Relaxed structures: NaAgIn2Te4

Films of NaAgIn2Te4 with (100) faces were cut to different thicknesses. Each has the bulk's composition, and bare surfaces. Indices refer to the conventional cell of the ordered crystal (I-42m). On the tetragonal axes of the simpler crystal in which Na and Ag aren't told apart, (100) is of the type {110}. The in-plane lattice was held at the bulk's, and all atoms relaxed.

NaAgIn2Te4 (I-42m), relaxed in r2SCAN+rVV10:
{"group": "I-42m", "cell": {"a": 6.378, "c": 13.869}, "sites": [["Ag", "2b", 0, 0, 0.5], ["In", "4d", 0, 0.5, 0.25], ["Na", "2a", 0, 0, 0], ["Te", "8i", 0.2387, 0.2387, 0.629]]}

The (100) surface of NaAgIn2Te4 (I-42m), 6.4 Å film, relaxed in HSE06:
16
Lattice="6.4191 0 0 0 14.0082 0 0 0 19.2135" pbc="T T F"
Te 1.846 2.01 6.072
Te 4.573 11.998 6.072
Ag 3.21 0 7.312
Na 3.21 7.004 7.841
In 0.836 2.91 8.307
In 5.583 11.098 8.307
Te 4.914 1.841 9.465
Te 1.505 12.168 9.465
Te 1.705 5.163 9.749
Te 4.714 8.845 9.749
In 4.046 4.094 10.906
In 2.373 9.914 10.906
Na 0 0 11.372
Ag 0 7.004 11.901
Te 5.055 4.994 13.141
Te 1.364 9.014 13.141

The (100) surface of NaAgIn2Te4 (I-42m), 6.4 Å film, relaxed in PBEsol:
16
Lattice="6.3949 0 0 0 13.7246 0 0 0 19.2135" pbc="T T F"
Te 1.694 1.533 6.245
Te 4.701 12.191 6.245
Na 3.197 6.862 7.793
Ag 3.197 0 7.923
In 0.667 2.698 8.339
In 5.728 11.027 8.339
Te 4.713 1.769 9.628
Te 1.516 5.093 9.585
Te 4.879 8.632 9.585
Te 1.682 11.955 9.628
In 3.864 4.164 10.874
In 2.531 9.56 10.874
Ag 0 6.862 11.29
Na 0 0 11.42
Te 4.891 5.329 12.969
Te 1.504 8.396 12.969

The (100) surface of NaAgIn2Te4 (I-42m), 6.4 Å film, relaxed in r2SCAN:
16
Lattice="6.4253 0 0 0 13.9436 0 0 0 19.2135" pbc="T T F"
Te 1.758 1.751 6.175
Te 4.668 12.193 6.175
Ag 3.213 0 7.724
Na 3.213 6.972 7.748
In 0.711 2.803 8.323
In 5.714 11.14 8.323
Te 4.808 1.801 9.598
Te 1.596 5.171 9.615
Te 4.83 8.773 9.615
Te 1.617 12.143 9.598
In 3.924 4.168 10.89
In 2.501 9.775 10.89
Na 0 0 11.465
Ag 0 6.972 11.489
Te 4.97 5.221 13.038
Te 1.455 8.723 13.038

The (100) surface of NaAgIn2Te4 (I-42m), 6.4 Å film, relaxed in r2SCAN+rVV10:
16
Lattice="6.378 0 0 0 13.8694 0 0 0 19.2135" pbc="T T F"
Te 1.734 1.68 6.211
Te 4.644 12.189 6.211
Na 3.189 6.935 7.675
Ag 3.189 0 7.84
In 0.675 2.749 8.34
In 5.703 11.12 8.34
Te 1.559 5.161 9.552
Te 4.819 8.709 9.552
Te 4.748 1.774 9.661
Te 1.63 12.095 9.661
In 3.864 4.186 10.874
In 2.514 9.684 10.874
Ag 0 6.935 11.374
Na 0 0 11.539
Te 4.923 5.254 13.002
Te 1.455 8.615 13.002

The (100) surface of NaAgIn2Te4 (I-42m), 9.6 Å film, relaxed in HSE06:
24
Lattice="6.4191 0 0 0 14.0082 0 0 0 22.4109" pbc="T T F"
Te 1.66 1.887 6.231
Te 4.759 12.121 6.231
Ag 3.21 0 7.526
Na 3.21 7.004 7.807
In 0.462 2.873 8.338
In 5.957 11.135 8.338
Te 4.615 1.859 9.551
Te 1.524 5.232 9.581
Te 4.895 8.777 9.581
Te 1.804 12.149 9.551
Na 0 0 11.205
In 3.21 3.656 11.205
Ag 0 7.004 11.205
In 3.21 10.352 11.205
Te 4.895 5.232 12.83
Te 1.524 8.777 12.83
Te 1.804 1.859 12.86
Te 4.615 12.149 12.86
In 5.957 2.873 14.073
In 0.462 11.135 14.073
Na 3.21 7.004 14.604
Ag 3.21 0 14.885
Te 4.759 1.887 16.18
Te 1.66 12.121 16.18

The (100) surface of NaAgIn2Te4 (I-42m), 9.6 Å film, relaxed in PBEsol:
24
Lattice="6.3949 0 0 0 13.7246 0 0 0 22.4109" pbc="T T F"
Te 1.656 1.709 6.297
Te 4.739 12.016 6.297
Ag 3.197 0 7.751
Na 3.197 6.862 7.802
In 0.481 2.766 8.384
In 5.914 10.958 8.384
Te 4.57 1.781 9.545
Te 1.825 11.944 9.545
Te 1.491 5.158 9.595
Te 4.904 8.566 9.595
Na 0 0 11.205
In 3.197 3.593 11.205
Ag 0 6.862 11.205
In 3.197 10.132 11.205
Te 4.904 5.158 12.816
Te 1.491 8.566 12.816
Te 1.825 1.781 12.866
Te 4.57 11.944 12.866
In 5.914 2.766 14.027
In 0.481 10.958 14.027
Na 3.197 6.862 14.609
Ag 3.197 0 14.66
Te 4.739 1.709 16.114
Te 1.656 12.016 16.114

The (100) surface of NaAgIn2Te4 (I-42m), 9.6 Å film, relaxed in r2SCAN:
24
Lattice="6.4253 0 0 0 13.9436 0 0 0 22.4109" pbc="T T F"
Te 1.657 1.816 6.238
Te 4.769 12.127 6.238
Ag 3.213 0 7.616
Na 3.213 6.972 7.769
In 0.475 2.839 8.343
In 5.95 11.105 8.343
Te 4.617 1.832 9.549
Te 1.808 12.111 9.549
Te 1.52 5.222 9.574
Te 4.906 8.722 9.574
Na 0 0 11.205
In 3.213 3.643 11.205
Ag 0 6.972 11.205
In 3.213 10.3 11.205
Te 4.906 5.222 12.837
Te 1.52 8.722 12.837
Te 1.808 1.832 12.862
Te 4.617 12.111 12.862
In 5.95 2.839 14.068
In 0.475 11.105 14.068
Na 3.213 6.972 14.642
Ag 3.213 0 14.794
Te 4.769 1.816 16.173
Te 1.657 12.127 16.173

The (100) surface of NaAgIn2Te4 (I-42m), 9.6 Å film, relaxed in r2SCAN+rVV10:
24
Lattice="6.378 0 0 0 13.8694 0 0 0 22.4109" pbc="T T F"
Te 1.646 1.777 6.264
Te 4.732 12.093 6.264
Ag 3.189 0 7.698
Na 3.189 6.935 7.733
In 0.476 2.81 8.363
In 5.902 11.059 8.363
Te 4.578 1.818 9.58
Te 1.505 5.21 9.564
Te 4.873 8.66 9.564
Te 1.8 12.052 9.58
Na 0 0 11.205
In 3.189 3.652 11.205
Ag 0 6.935 11.205
In 3.189 10.218 11.205
Te 1.8 1.818 12.831
Te 4.873 5.21 12.847
Te 1.505 8.66 12.847
Te 4.578 12.052 12.831
In 5.902 2.81 14.048
In 0.476 11.059 14.048
Ag 3.189 0 14.713
Na 3.189 6.935 14.678
Te 4.732 1.777 16.147
Te 1.646 12.093 16.147

The (100) surface of NaAgIn2Te4 (I-42m), 12.8 Å film, relaxed in HSE06:
32
Lattice="6.4191 0 0 0 14.0082 0 0 0 25.6083" pbc="T T F"
Te 1.698 1.99 6.162
Te 4.721 12.018 6.162
Ag 3.21 0 7.296
Na 3.21 7.004 7.825
In 0.606 2.936 8.35
In 5.813 11.072 8.35
Te 4.695 1.863 9.401
Te 1.724 12.145 9.401
Te 1.666 5.206 9.701
Te 4.753 8.802 9.701
Na 0 0 11.107
In 3.448 3.565 11.231
Ag 0 7.004 11.201
In 2.971 10.443 11.231
Te 1.803 1.818 12.749
Te 4.616 12.19 12.749
Te 5.013 5.186 12.859
Te 1.406 8.822 12.859
Ag 3.21 0 14.407
In 0.239 3.439 14.377
In 6.18 10.569 14.377
Na 3.21 7.004 14.501
Te 4.876 1.798 15.907
Te 1.543 12.21 15.907
Te 1.485 5.141 16.207
Te 4.934 8.867 16.207
In 3.815 4.068 17.258
In 2.604 9.94 17.258
Na 0 0 17.784
Ag 0 7.004 18.313
Te 4.907 5.014 19.447
Te 1.512 8.994 19.447

The (100) surface of NaAgIn2Te4 (I-42m), 12.8 Å film, relaxed in PBEsol:
32
Lattice="6.3949 0 0 0 13.7246 0 0 0 25.6083" pbc="T T F"
Te 1.65 1.769 6.267
Te 4.745 11.955 6.267
Ag 3.197 0 7.621
Na 3.197 6.862 7.84
In 0.601 2.844 8.419
In 5.794 10.881 8.419
Te 4.608 1.816 9.384
Te 1.787 11.909 9.384
Te 1.617 5.144 9.733
Te 4.778 8.581 9.733
Na 0 0 11.036
Ag 0 6.862 11.222
In 3.402 3.505 11.256
In 2.993 10.219 11.256
Te 1.783 1.728 12.749
Te 4.612 11.997 12.749
Te 4.98 5.135 12.859
Te 1.415 8.59 12.859
Ag 3.197 0 14.386
In 0.205 3.357 14.353
In 6.19 10.368 14.353
Na 3.197 6.862 14.572
Te 4.814 1.719 15.875
Te 1.58 12.006 15.875
Te 1.411 5.047 16.224
Te 4.984 8.678 16.224
In 3.798 4.019 17.189
In 2.597 9.706 17.189
Na 0 0 17.768
Ag 0 6.862 17.988
Te 4.847 5.093 19.342
Te 1.548 8.632 19.342

The (100) surface of NaAgIn2Te4 (I-42m), 12.8 Å film, relaxed in r2SCAN:
32
Lattice="6.4253 0 0 0 13.9436 0 0 0 25.6083" pbc="T T F"
Te 1.666 1.884 6.18
Te 4.759 12.06 6.18
Ag 3.213 0 7.447
Na 3.213 6.972 7.795
In 0.595 2.894 8.355
In 5.83 11.05 8.355
Te 4.673 1.828 9.403
Te 1.752 12.116 9.403
Te 1.647 5.19 9.684
Te 4.778 8.753 9.684
Na 0 0 11.1
In 3.426 3.548 11.233
Ag 0 6.972 11.191
In 2.999 10.395 11.233
Te 1.792 1.789 12.76
Te 5.004 5.183 12.848
Te 1.421 8.761 12.848
Te 4.634 12.155 12.76
Ag 3.213 0 14.417
In 0.213 3.424 14.376
In 6.212 10.52 14.376
Na 3.213 6.972 14.509
Te 4.86 1.782 15.924
Te 1.566 12.162 15.924
Te 1.461 5.144 16.206
Te 4.965 8.8 16.206
In 3.808 4.078 17.253
In 2.617 9.865 17.253
Na 0 0 17.813
Ag 0 6.972 18.161
Te 4.879 5.088 19.428
Te 1.547 8.856 19.428

The (100) surface of NaAgIn2Te4 (I-42m), 12.8 Å film, relaxed in r2SCAN+rVV10:
32
Lattice="6.378 0 0 0 13.8694 0 0 0 25.6083" pbc="T T F"
Te 1.651 1.843 6.209
Te 4.727 12.026 6.209
Ag 3.189 0 7.542
Na 3.189 6.935 7.779
In 0.588 2.858 8.378
In 5.79 11.012 8.378
Te 4.631 1.793 9.439
Te 1.747 12.076 9.439
Te 1.632 5.166 9.684
Te 4.746 8.703 9.684
Na 0 0 11.129
In 3.394 3.535 11.241
Ag 0 6.935 11.184
In 2.984 10.335 11.241
Te 1.78 1.771 12.763
Te 4.969 5.163 12.845
Te 1.409 8.706 12.845
Te 4.598 12.098 12.763
Ag 3.189 0 14.424
In 0.205 3.4 14.367
In 6.173 10.469 14.367
Na 3.189 6.935 14.479
Te 4.821 1.768 15.924
Te 1.557 12.101 15.924
Te 1.442 5.142 16.169
Te 4.936 8.728 16.169
In 3.777 4.077 17.23
In 2.601 9.793 17.23
Na 0 0 17.829
Ag 0 6.935 18.066
Te 4.84 5.092 19.4
Te 1.538 8.778 19.4

The (100) surface of NaAgIn2Te4 (I-42m), 16.0 Å film, relaxed in HSE06:
40
Lattice="6.4191 0 0 0 14.0082 0 0 0 28.8057" pbc="T T F"
Te 1.625 1.892 6.159
Te 4.794 12.117 6.159
Ag 3.21 0 7.389
Na 3.21 7.004 7.84
In 0.506 2.862 8.32
In 5.913 11.147 8.32
Te 4.63 1.794 9.464
Te 1.789 12.214 9.464
Te 1.613 5.151 9.617
Te 4.806 8.857 9.617
Ag 0 7.004 11.068
Na 0 0 11.177
In 3.327 3.534 11.235
In 3.092 10.474 11.235
Te 4.954 5.227 12.733
Te 1.465 8.781 12.733
Te 1.698 1.868 12.855
Te 4.721 12.14 12.855
Ag 3.21 0 14.403
In 0 3.495 14.403
Na 3.21 7.004 14.403
In 0 10.513 14.403
Te 4.721 1.868 15.95
Te 1.698 12.14 15.95
Te 1.465 5.227 16.073
Te 4.954 8.781 16.073
Na 0 0 17.628
In 3.092 3.534 17.571
In 3.327 10.474 17.571
Ag 0 7.004 17.737
Te 4.806 5.151 19.189
Te 1.613 8.857 19.189
Te 1.789 1.794 19.342
Te 4.63 12.214 19.342
In 5.913 2.862 20.485
In 0.506 11.147 20.485
Na 3.21 7.004 20.966
Ag 3.21 0 21.417
Te 4.794 1.892 22.646
Te 1.625 12.117 22.646

The (100) surface of NaAgIn2Te4 (I-42m), 16.0 Å film, relaxed in PBEsol:
40
Lattice="6.3949 0 0 0 13.7246 0 0 0 28.8057" pbc="T T F"
Te 1.605 1.717 6.243
Te 4.79 12.008 6.243
Ag 3.197 0 7.615
Na 3.197 6.862 7.843
In 0.521 2.767 8.387
In 5.874 10.958 8.387
Te 4.572 1.729 9.455
Te 1.822 11.995 9.455
Te 1.594 5.078 9.652
Te 4.801 8.646 9.652
Ag 0 6.862 11.062
Na 0 0 11.158
In 3.313 3.462 11.266
In 3.082 10.262 11.266
Te 4.963 5.163 12.725
Te 1.431 8.562 12.725
Te 1.703 1.782 12.875
Te 4.692 11.943 12.875
Ag 3.197 0 14.403
In 0 3.415 14.403
Na 3.197 6.862 14.403
In 0 10.31 14.403
Te 4.692 1.782 15.931
Te 1.703 11.943 15.931
Te 1.431 5.163 16.081
Te 4.963 8.562 16.081
In 3.082 3.462 17.539
In 3.313 10.262 17.539
Na 0 0 17.648
Ag 0 6.862 17.743
Te 4.801 5.078 19.153
Te 1.594 8.646 19.153
Te 1.822 1.729 19.35
Te 4.572 11.995 19.35
In 5.874 2.767 20.418
In 0.521 10.958 20.418
Na 3.197 6.862 20.963
Ag 3.197 0 21.191
Te 4.79 1.717 22.563
Te 1.605 12.008 22.563

The (100) surface of NaAgIn2Te4 (I-42m), 16.0 Å film, relaxed in r2SCAN:
40
Lattice="6.4253 0 0 0 13.9436 0 0 0 28.8057" pbc="T T F"
Te 1.616 1.821 6.168
Te 4.809 12.123 6.168
Ag 3.213 0 7.476
Na 3.213 6.972 7.797
In 0.514 2.827 8.326
In 5.911 11.117 8.326
Te 4.626 1.766 9.459
Te 1.8 12.178 9.459
Te 1.613 5.139 9.605
Te 4.812 8.804 9.605
Ag 0 6.972 11.049
Na 0 0 11.172
In 3.328 3.518 11.237
In 3.097 10.425 11.237
Te 4.964 5.223 12.727
Te 1.461 8.72 12.727
Te 1.699 1.841 12.857
Te 4.726 12.102 12.857
Ag 3.213 0 14.403
In 0 3.481 14.403
Na 3.213 6.972 14.403
In 0 10.463 14.403
Te 4.726 1.841 15.949
Te 1.699 12.102 15.949
Te 1.461 5.223 16.079
Te 4.964 8.72 16.079
Na 0 0 17.633
In 3.097 3.518 17.569
In 3.328 10.425 17.569
Ag 0 6.972 17.757
Te 4.812 5.139 19.201
Te 1.613 8.804 19.201
Te 1.8 1.766 19.347
Te 4.626 12.178 19.347
In 5.911 2.827 20.48
In 0.514 11.117 20.48
Na 3.213 6.972 21.009
Ag 3.213 0 21.33
Te 4.809 1.821 22.638
Te 1.616 12.123 22.638

The (100) surface of NaAgIn2Te4 (I-42m), 16.0 Å film, relaxed in r2SCAN+rVV10:
40
Lattice="6.378 0 0 0 13.8694 0 0 0 28.8057" pbc="T T F"
Te 1.604 1.788 6.207
Te 4.774 12.082 6.207
Ag 3.189 0 7.565
Na 3.189 6.935 7.78
In 0.511 2.794 8.364
In 5.867 11.075 8.364
Te 4.587 1.735 9.509
Te 1.791 12.134 9.509
Te 1.606 5.117 9.614
Te 4.772 8.752 9.614
Ag 0 6.935 11.045
Na 0 0 11.214
In 3.303 3.51 11.259
In 3.075 10.36 11.259
Te 4.932 5.214 12.735
Te 1.446 8.655 12.735
Te 1.687 1.832 12.868
Te 4.691 12.038 12.868
Ag 3.189 0 14.403
In 0 3.471 14.403
Na 3.189 6.935 14.403
In 0 10.399 14.403
Te 4.691 1.832 15.938
Te 1.687 12.038 15.938
Te 1.446 5.214 16.071
Te 4.932 8.655 16.071
In 3.075 3.51 17.547
In 3.303 10.36 17.547
Na 0 0 17.592
Ag 0 6.935 17.761
Te 4.772 5.117 19.191
Te 1.606 8.752 19.191
Te 1.791 1.735 19.297
Te 4.587 12.134 19.297
In 5.867 2.794 20.441
In 0.511 11.075 20.441
Na 3.189 6.935 21.026
Ag 3.189 0 21.241
Te 4.774 1.788 22.598
Te 1.604 12.082 22.598
